Relaxed structures: Zn3Al

Films of Zn3Al with (110) faces were cut to different thicknesses. Each has the bulk's composition, and bare surfaces. Indices refer to the conventional cell of the ordered crystal (P4/mmm). On the cubic axes of the simpler crystal in which Al and Zn aren't told apart, (110) is of the type {100}. The in-plane lattice was held at the bulk's, and all atoms relaxed.

Zn3Al (P4/mmm), relaxed in PBEsol:
{"group": "P4/mmm", "cell": {"a": 2.753, "c": 7.773}, "sites": [["Al", "1b", 0, 0, 0.5], ["Zn", "1a", 0, 0, 0], ["Zn", "2h", 0.5, 0.5, 0.2429]]}

Zn3Al (P4/mmm), relaxed in r2SCAN+D3(BJ):
{"group": "P4/mmm", "cell": {"a": 2.736, "c": 7.743}, "sites": [["Al", "1b", 0, 0, 0.5], ["Zn", "1a", 0, 0, 0], ["Zn", "2h", 0.5, 0.5, 0.2443]]}

The (110) surface of Zn3Al (P4/mmm), 5.9 Å film, relaxed in r2SCAN:
12
Lattice="7.8074 0 0 0 3.8968 0 0 0 16.9215" pbc="T T F"
Al 3.904 1.948 6.373
Zn 1.921 0 6.567
Zn 5.887 0 6.567
Zn 0 1.948 6.651
Zn 0 0 8.461
Al 3.904 0 8.461
Zn 2.016 1.948 8.461
Zn 5.791 1.948 8.461
Zn 0 1.948 10.27
Zn 1.921 0 10.355
Zn 5.887 0 10.355
Al 3.904 1.948 10.548

The (110) surface of Zn3Al (P4/mmm), 5.9 Å film, relaxed in PBEsol:
12
Lattice="7.7747 0 0 0 3.8926 0 0 0 16.9215" pbc="T T F"
Al 3.887 1.946 6.344
Zn 1.908 0 6.558
Zn 5.866 0 6.558
Zn 0 1.946 6.644
Zn 0 0 8.461
Al 3.887 0 8.461
Zn 2.008 1.946 8.461
Zn 5.766 1.946 8.461
Zn 0 1.946 10.278
Zn 1.908 0 10.364
Zn 5.866 0 10.364
Al 3.887 1.946 10.578

The (110) surface of Zn3Al (P4/mmm), 5.9 Å film, relaxed in r2SCAN+D3(BJ):
12
Lattice="7.741 0 0 0 3.8698 0 0 0 16.9215" pbc="T T F"
Al 3.871 1.935 6.356
Zn 1.909 0 6.549
Zn 5.832 0 6.549
Zn 0 1.935 6.636
Zn 0 0 8.461
Al 3.871 0 8.461
Zn 2.001 1.935 8.461
Zn 5.74 1.935 8.461
Zn 0 1.935 10.285
Zn 1.909 0 10.373
Zn 5.832 0 10.373
Al 3.871 1.935 10.566

The (110) surface of Zn3Al (P4/mmm), 7.8 Å film, relaxed in r2SCAN:
16
Lattice="7.8074 0 0 0 3.8968 0 0 0 18.8823" pbc="T T F"
Al 3.904 1.948 6.344
Zn 1.941 0 6.531
Zn 5.867 0 6.531
Zn 0 1.948 6.66
Al 3.904 0 8.409
Zn 0 0 8.514
Zn 2.001 1.948 8.478
Zn 5.807 1.948 8.478
Zn 2.001 0 10.404
Zn 5.807 0 10.404
Zn 0 1.948 10.368
Al 3.904 1.948 10.473
Zn 0 0 12.222
Zn 1.941 1.948 12.351
Zn 5.867 1.948 12.351
Al 3.904 0 12.538

The (110) surface of Zn3Al (P4/mmm), 7.8 Å film, relaxed in PBEsol:
16
Lattice="7.7747 0 0 0 3.8926 0 0 0 18.8823" pbc="T T F"
Al 3.887 1.946 6.335
Zn 1.921 0 6.53
Zn 5.854 0 6.53
Zn 0 1.946 6.651
Al 3.887 0 8.409
Zn 0 0 8.515
Zn 1.979 1.946 8.481
Zn 5.795 1.946 8.481
Zn 1.979 0 10.401
Zn 5.795 0 10.401
Zn 0 1.946 10.367
Al 3.887 1.946 10.474
Zn 0 0 12.231
Zn 1.921 1.946 12.352
Zn 5.854 1.946 12.352
Al 3.887 0 12.548

The (110) surface of Zn3Al (P4/mmm), 7.8 Å film, relaxed in r2SCAN+D3(BJ):
16
Lattice="7.741 0 0 0 3.8698 0 0 0 18.8823" pbc="T T F"
Al 3.871 1.935 6.35
Zn 1.919 0 6.534
Zn 5.823 0 6.534
Zn 0 1.935 6.66
Al 3.871 0 8.412
Zn 0 0 8.52
Zn 1.981 1.935 8.485
Zn 5.76 1.935 8.485
Zn 1.981 0 10.397
Zn 5.76 0 10.397
Zn 0 1.935 10.362
Al 3.871 1.935 10.47
Zn 0 0 12.222
Zn 1.919 1.935 12.348
Zn 5.823 1.935 12.348
Al 3.871 0 12.532

The (110) surface of Zn3Al (P4/mmm), 9.8 Å film, relaxed in r2SCAN:
20
Lattice="7.8074 0 0 0 3.8968 0 0 0 20.843" pbc="T T F"
Al 3.904 1.948 6.354
Zn 1.881 0 6.525
Zn 5.926 0 6.525
Zn 0 1.948 6.59
Al 3.904 0 8.399
Zn 0 0 8.548
Zn 1.944 1.948 8.479
Zn 5.863 1.948 8.479
Zn 1.965 0 10.422
Zn 5.843 0 10.422
Zn 0 1.948 10.422
Al 3.904 1.948 10.422
Zn 0 0 12.295
Al 3.904 0 12.444
Zn 1.944 1.948 12.364
Zn 5.863 1.948 12.364
Zn 1.881 0 14.318
Zn 5.926 0 14.318
Zn 0 1.948 14.253
Al 3.904 1.948 14.489

The (110) surface of Zn3Al (P4/mmm), 9.8 Å film, relaxed in PBEsol:
20
Lattice="7.7747 0 0 0 3.8926 0 0 0 20.843" pbc="T T F"
Al 3.887 1.946 6.295
Zn 1.859 0 6.482
Zn 5.916 0 6.482
Zn 0 1.946 6.548
Al 3.887 0 8.39
Zn 0 0 8.539
Zn 1.92 1.946 8.474
Zn 5.854 1.946 8.474
Zn 1.943 0 10.422
Zn 5.832 0 10.422
Zn 0 1.946 10.422
Al 3.887 1.946 10.422
Zn 0 0 12.304
Zn 1.92 1.946 12.369
Zn 5.854 1.946 12.369
Al 3.887 0 12.453
Zn 0 1.946 14.295
Zn 1.859 0 14.361
Zn 5.916 0 14.361
Al 3.887 1.946 14.548

The (110) surface of Zn3Al (P4/mmm), 9.8 Å film, relaxed in r2SCAN+D3(BJ):
20
Lattice="7.741 0 0 0 3.8698 0 0 0 20.843" pbc="T T F"
Al 3.871 1.935 6.36
Zn 1.862 0 6.521
Zn 5.879 0 6.521
Zn 0 1.935 6.575
Al 3.871 0 8.408
Zn 0 0 8.55
Zn 1.922 1.935 8.489
Zn 5.819 1.935 8.489
Zn 1.944 0 10.422
Zn 5.797 0 10.422
Zn 0 1.935 10.422
Al 3.871 1.935 10.422
Zn 0 0 12.293
Al 3.871 0 12.435
Zn 1.922 1.935 12.354
Zn 5.819 1.935 12.354
Zn 1.862 0 14.322
Zn 5.879 0 14.322
Zn 0 1.935 14.268
Al 3.871 1.935 14.483

The (110) surface of Zn3Al (P4/mmm), 11.8 Å film, relaxed in r2SCAN:
24
Lattice="7.8074 0 0 0 3.8968 0 0 0 22.8038" pbc="T T F"
Al 3.904 1.948 6.408
Zn 1.911 0 6.558
Zn 5.896 0 6.558
Zn 0 1.948 6.643
Al 3.904 0 8.43
Zn 0 0 8.549
Zn 1.953 1.948 8.497
Zn 5.854 1.948 8.497
Zn 1.944 0 10.426
Zn 5.863 0 10.426
Zn 0 1.948 10.443
Al 3.904 1.948 10.423
Zn 0 0 12.361
Al 3.904 0 12.381
Zn 1.944 1.948 12.378
Zn 5.863 1.948 12.378
Zn 1.953 0 14.307
Zn 5.854 0 14.307
Zn 0 1.948 14.255
Al 3.904 1.948 14.374
Zn 0 0 16.161
Zn 1.911 1.948 16.246
Zn 5.896 1.948 16.246
Al 3.904 0 16.395

The (110) surface of Zn3Al (P4/mmm), 11.8 Å film, relaxed in PBEsol:
24
Lattice="7.7747 0 0 0 3.8926 0 0 0 22.8038" pbc="T T F"
Al 3.887 1.946 6.384
Zn 1.887 0 6.547
Zn 5.887 0 6.547
Zn 0 1.946 6.629
Al 3.887 0 8.419
Zn 0 0 8.547
Zn 1.931 1.946 8.496
Zn 5.843 1.946 8.496
Zn 1.923 0 10.425
Zn 5.852 0 10.425
Zn 0 1.946 10.442
Al 3.887 1.946 10.421
Zn 0 0 12.362
Al 3.887 0 12.383
Zn 1.923 1.946 12.379
Zn 5.852 1.946 12.379
Zn 1.931 0 14.308
Zn 5.843 0 14.308
Zn 0 1.946 14.257
Al 3.887 1.946 14.385
Zn 0 0 16.175
Zn 1.887 1.946 16.257
Zn 5.887 1.946 16.257
Al 3.887 0 16.42

The (110) surface of Zn3Al (P4/mmm), 11.8 Å film, relaxed in r2SCAN+D3(BJ):
24
Lattice="7.741 0 0 0 3.8698 0 0 0 22.8038" pbc="T T F"
Al 3.871 1.935 6.424
Zn 1.888 0 6.566
Zn 5.853 0 6.566
Zn 0 1.935 6.64
Al 3.871 0 8.441
Zn 1.93 1.935 8.51
Zn 5.811 1.935 8.51
Zn 0 0 8.564
Zn 1.927 0 10.43
Zn 5.814 0 10.43
Zn 0 1.935 10.449
Al 3.871 1.935 10.426
Zn 0 0 12.355
Al 3.871 0 12.377
Zn 1.927 1.935 12.374
Zn 5.814 1.935 12.374
Zn 0 1.935 14.24
Zn 1.93 0 14.293
Zn 5.811 0 14.293
Al 3.871 1.935 14.362
Zn 0 0 16.164
Zn 1.888 1.935 16.238
Zn 5.853 1.935 16.238
Al 3.871 0 16.38
